Relaxed structures: PbNb2O6

In PbNb2O6, a fraction x of the Nb atoms was replaced by Ta. Every composition used one cell of 9 atoms with 2 of these sites, and the atoms and the lattice relaxed.

PbNb2O6 (C2/m), relaxed in LDA (SIESTA):
{"group": "C2/m", "cell": {"a": 9.895, "b": 3.827, "c": 7.466, "beta": 114.04}, "sites": [["Nb", "4i", 0.1757, 0, 0.6186], ["O", "4i", 0.0091, 0, 0.6732], ["O", "4i", 0.1777, 0.5, 0.1348], ["O", "4i", 0.2001, 0.5, 0.5641], ["Pb", "2a", 0, 0, 0]]}

PbTaNbO6 (Cm), relaxed in PBEsol (our DFT code) (doubtful: two programs disagree under PBEsol):
{"group": "Cm", "cell": {"a": 10.0, "b": 3.85, "c": 7.563, "beta": 114.38}, "sites": [["Nb", "2a", 0.3242, 0.5, 0.3825], ["O", "2a", 0.0127, 0, 0.6767], ["O", "2a", 0.1795, 0.5, 0.1402], ["O", "2a", 0.198, 0.5, 0.5642], ["O", "2a", 0.299, 0, 0.4379], ["O", "2a", 0.3254, 0, 0.8599], ["O", "2a", 0.4889, 0.5, 0.3292], ["Pb", "2a", 0.497, 0.5, 0.9938], ["Ta", "2a", 0.1752, 0, 0.6156]]}

PbTaNbO6 (Cm), relaxed in r2SCAN+rVV10 (our DFT code):
{"group": "Cm", "cell": {"a": 9.948, "b": 3.849, "c": 7.54, "beta": 113.81}, "sites": [["Nb", "2a", 0.3237, 0.5, 0.3799], ["O", "2a", 0.0111, 0, 0.6768], ["O", "2a", 0.1821, 0.5, 0.1374], ["O", "2a", 0.1975, 0.5, 0.5652], ["O", "2a", 0.2992, 0, 0.4374], ["O", "2a", 0.3236, 0, 0.8617], ["O", "2a", 0.4909, 0.5, 0.3303], ["Pb", "2a", 0.4964, 0.5, 0.9937], ["Ta", "2a", 0.1754, 0, 0.6178]]}

PbTaNbO6 (Cm), relaxed in LDA (SIESTA):
{"group": "Cm", "cell": {"a": 9.891, "b": 3.821, "c": 7.481, "beta": 114.11}, "sites": [["Nb", "2a", 0.3249, 0.5, 0.3823], ["O", "2a", 0.0094, 0, 0.6737], ["O", "2a", 0.1801, 0.5, 0.1361], ["O", "2a", 0.1983, 0.5, 0.5645], ["O", "2a", 0.2988, 0, 0.438], ["O", "2a", 0.3232, 0, 0.8634], ["O", "2a", 0.4923, 0.5, 0.3292], ["Pb", "2a", 0.4979, 0.5, 0.9962], ["Ta", "2a", 0.1752, 0, 0.6165]]}

PbTa2O6 (C2/m), relaxed in r2SCAN+rVV10 (our DFT code):
{"group": "C2/m", "cell": {"a": 9.948, "b": 3.847, "c": 7.552, "beta": 114.0}, "sites": [["O", "4i", 0.0092, 0, 0.6722], ["O", "4i", 0.1793, 0.5, 0.1387], ["O", "4i", 0.1989, 0.5, 0.5629], ["Pb", "2a", 0, 0, 0], ["Ta", "4i", 0.1753, 0, 0.6169]]}
